Sc2GeS (I-42d)

Sc2GeS was derived from In2GeS (I-42d) by replacing In by Sc.

We optimised the atoms and lattice with plane-wave r2SCAN, keeping the symmetry. For comparison we relaxed it with the hybrid HSE06, PBEsol and the machine-learned potential PET-MAD-S 1.6.

Computing times, on virtual CPUs of a shared AMD EPYC server
Method | k-points | One run
r2SCAN | 9×9×9 | 2.1 min on 1 CPU
PBEsol | 9×9×9 | 80 s on 1 CPU
HSE06 | 9×9×9 | 59 s on 16 CPUs
PET-MAD-S 1.6 | n/a | under 1 s on 1 CPU
One run is the wall time to compute the 8-atom cell from scratch, at fixed geometry with those k-points, plus any analysis of its bands, orbitals and charges, which differs between methods.

A machine-learned potential finds that this structure, once disturbed, distorts and gains at least 259 meV per atom. The formation energy's elemental references include the S8 molecule.

The crystal is tetragonal (I-42d). Its primitive cell in fractional coordinates:
a, b, c = 7.428, 7.428, 7.428 Å; α, β, γ = 133.4°, 133.4°, 68.02°
S 0.25 0.75 0.5
S 0.5 0.5 0
Ge 0.75 0.25 0.5
Ge 0 0 0
Sc 0.6185 0.625 0.4935
Sc 0.375 0.8685 0.9935
Sc 0.1315 0.125 0.5065
Sc 0.875 0.3815 0.0065

Sc has 2 Ge at 2.61 and 2 S at 2.56 Å.

At 0 K, r2SCAN finds no imaginary vibration at the zone centre, though PBEsol finds a vibration that is very soft or unstable.

Property | r2SCAN | HSE06 | PBEsol | PET-MAD-S 1.6
Band gap (eV) | 0.52 | 0.77 | 0.16 | n/a
Formation energy (eV/atom) | −1.051 | −0.989 | −0.846 | −1.026
Volume per atom (Å³) | 26.57 | 26.64 | 25.72 | 26.83
Harmonic-mean electron mass (m_e) | 2.085 | 1.233 | n/a | n/a
Harmonic-mean hole mass (m_e) | 1.17 | 1.04 | n/a | n/a
Highest TO phonon at Γ (cm⁻¹) | 302 | n/a | 314 | 281

In r2SCAN the gap is indirect; the valence edge is mainly Ge p and Sc d; the conduction edge is mainly Sc d.